Orthorhombic SrCr2P2 from first principles

The starting structure is that of BaGe2P2 (P42mc), with Ge replaced by Cr, and Ba replaced by Sr.

Method
VASP relaxed the atoms and the lattice in PBE, with PBE PAW potentials (P, Cr_pv, Sr_sv), a 520 eV cutoff, Gaussian smearing of 0.1 eV and 4×4×4 k-points along the computed cell's own vectors. The spins are collinear and spin–orbit coupling is left out, so no moment has an orbital part. An atom's moment is the part within a sphere round it, so the atoms' moments needn't add up to the cell's. In a test, such moments on V to Ni lay typically 0.2 to 0.4 μB from measured ordered moments. In a test, a search of spin orders like the one below ended with antiparallel spins for three in four known antiferromagnets, and with parallel ones for seven in eight ferromagnets.

Computing times, on virtual CPUs of a shared server
Method | k-points | Work | Runs | Total CPU time
PBE (VASP) | 4×4×4 | 1 cell of 20 atoms, relaxed | 13 | 15 h
A total includes any relaxation, mostly from another method's geometry, and further runs for band edges, spin states, other properties or references, whose cells and meshes can differ.

A machine-learned potential finds that the relaxed structure, once disturbed, distorts and gains about 54 meV per atom or more. The atoms moved far, or the cell changed much in shape, as it relaxed. So its bonds may not be those of the starting structure. The relaxed crystal lies within 0.1 Å of the higher symmetry P42/mmc. In a test of crystals so near a higher symmetry, about one in twenty had stopped over 1 meV per atom short of its minimum. The PBE formation energy is against the pure elements, each relaxed by the same method, and has no fitted corrections. In a test on known compounds, such values lay typically 0.05 eV per atom from measured enthalpies, and over 0.18 in one case of ten. It doesn't show whether the crystal is stable against other compounds.

Structure
The crystal is orthorhombic (Cccm). Its 20-atom cell in extended XYZ format, in Å:
20
Lattice="7.6734 0.0166 0 0.0166 7.6734 0 0 0 6.1856" pbc="T T T"
P 2.079 2.079 5.265
P 5.611 5.611 5.265
P 2.084 5.606 2.173
P 5.606 2.084 2.173
P 5.606 2.084 5.265
P 2.079 2.079 2.173
P 5.611 5.611 2.173
P 2.084 5.606 5.265
Cr 3.826 1.341 3.719
Cr 6.349 3.864 0.626
Cr 1.341 3.826 0.626
Cr 3.864 6.349 3.719
Cr 3.851 2.877 0.626
Cr 2.877 3.851 3.719
Cr 4.813 3.839 3.719
Cr 3.839 4.813 0.626
Sr 0.008 3.837 3.719
Sr 3.837 0.008 0.626
Sr 0 0 3.719
Sr 0 0 0.626

Spin moments in μB, in the same order of atoms:
PBE: 0.00 0.00 −0.04 0.04 0.04 0.00 0.00 −0.04 −2.69 −2.69 2.69 2.69 0.01 −0.01 0.01 −0.01 0.00 0.00 0.00 0.00

Results
Net spin moment of the 20-atom cell: PBE gives 0.05 μB
Formation energy: PBE gives −0.292 eV/atom
Volume: PBE gives 18.21 Å³ per atom

In PBE the state given has antiparallel spins that cancel, and no gap or one of under 0.1 eV. Its spins started with sizes of 3 μB on some of the Cr. The crystal was first relaxed from a start with parallel spins, and two other patterns of signs were then tried at that geometry. The lower lay 8 meV per atom of Cr below the first state, so it was relaxed in its turn and is the one given. The first had parallel spins, with a net moment of 13.03 μB for this cell. So small a difference leaves the true order open. The relaxation kept the symmetry of the atoms and their starting spins. Any distortions of under 0.02 Å were then averaged out. The crystal started in the space group P42mc and ended in Cccm. That change may belong to this one state at 0 K, and need not be seen in a sample.